Relaxed structures: HfCoNiSi2

Biaxial strain was applied to HfCoNiSi2 in the (001) plane. Positive strain is tensile. Indices refer to the conventional cell of the ordered crystal (Cccm). On the tetragonal axes of the simpler crystal in which Co and Ni aren't told apart, (001) is of the type {110}. The atoms and the rest of the lattice relaxed, so that the only stress is the imposed one.

HfCoNiSi2 (Cccm), relaxed in r2SCAN (VASP):
{"group": "Cccm", "cell": {"a": 5.209, "b": 9.646, "c": 5.236}, "sites": [["Co", "4a", 0, 0, 0.25], ["Hf", "4e", 0.25, 0.25, 0], ["Ni", "4b", 0, 0.5, 0.25], ["Si", "8l", 0.2467, 0.1307, 0.5]]}

HfCoNiSi2 (Cccm), -1.2% biaxial strain in the (001) plane, relaxed in r2SCAN (VASP):
{"group": "Cccm", "cell": {"a": 5.147, "b": 9.53, "c": 5.282}, "sites": [["Co", "4a", 0, 0, 0.25], ["Hf", "4e", 0.25, 0.25, 0], ["Ni", "4b", 0, 0.5, 0.25], ["Si", "8l", 0.2472, 0.1305, 0.5]]}

HfCoNiSi2 (Cccm), -1.2% biaxial strain in the (001) plane, relaxed in PBEsol (VASP):
{"group": "Cccm", "cell": {"a": 5.142, "b": 9.511, "c": 5.269}, "sites": [["Co", "4a", 0, 0, 0.25], ["Hf", "4f", 0.25, 0.25, 0.5], ["Ni", "4b", 0, 0.5, 0.25], ["Si", "8l", 0.2469, 0.1305, 0]]}

HfCoNiSi2 (Cccm), +1.2% biaxial strain in the (001) plane, relaxed in r2SCAN (VASP):
{"group": "Cccm", "cell": {"a": 5.272, "b": 9.761, "c": 5.197}, "sites": [["Co", "4a", 0, 0, 0.25], ["Hf", "4e", 0.25, 0.25, 0], ["Ni", "4b", 0, 0.5, 0.25], ["Si", "8l", 0.2462, 0.1309, 0.5]]}

HfCoNiSi2 (Cccm), +1.2% biaxial strain in the (001) plane, relaxed in PBEsol (VASP):
{"group": "Cccm", "cell": {"a": 5.267, "b": 9.742, "c": 5.18}, "sites": [["Co", "4a", 0, 0, 0.25], ["Hf", "4e", 0.25, 0.25, 0], ["Ni", "4b", 0, 0.5, 0.25], ["Si", "8l", 0.246, 0.1309, 0.5]]}

HfCoNiSi2 (Cccm), +2.4% biaxial strain in the (001) plane, relaxed in r2SCAN (VASP):
{"group": "Cccm", "cell": {"a": 5.334, "b": 9.877, "c": 5.162}, "sites": [["Co", "4a", 0, 0, 0.25], ["Hf", "4f", 0.25, 0.25, 0.5], ["Ni", "4b", 0, 0.5, 0.25], ["Si", "8l", 0.2457, 0.1309, 0]]}

HfCoNiSi2 (Cccm), +2.4% biaxial strain in the (001) plane, relaxed in PBEsol (VASP):
{"group": "Cccm", "cell": {"a": 5.329, "b": 9.858, "c": 5.145}, "sites": [["Co", "4a", 0, 0, 0.25], ["Hf", "4f", 0.25, 0.25, 0.5], ["Ni", "4b", 0, 0.5, 0.25], ["Si", "8l", 0.2456, 0.131, 0]]}

HfCoNiSi2 (Cccm), +2.4% biaxial strain in the (001) plane, other dimensions held, relaxed in r2SCAN (VASP):
{"group": "Cccm", "cell": {"a": 5.334, "b": 9.877, "c": 5.236}, "sites": [["Co", "4a", 0, 0, 0.25], ["Hf", "4f", 0.25, 0.25, 0.5], ["Ni", "4b", 0, 0.5, 0.25], ["Si", "8l", 0.2459, 0.1305, 0]]}

HfCoNiSi2 (Cccm), +2.4% biaxial strain in the (001) plane, other dimensions held, relaxed in PBEsol (VASP):
{"group": "Cccm", "cell": {"a": 5.329, "b": 9.858, "c": 5.22}, "sites": [["Co", "4a", 0, 0, 0.25], ["Hf", "4f", 0.25, 0.25, 0.5], ["Ni", "4b", 0, 0.5, 0.25], ["Si", "8l", 0.2458, 0.1306, 0]]}
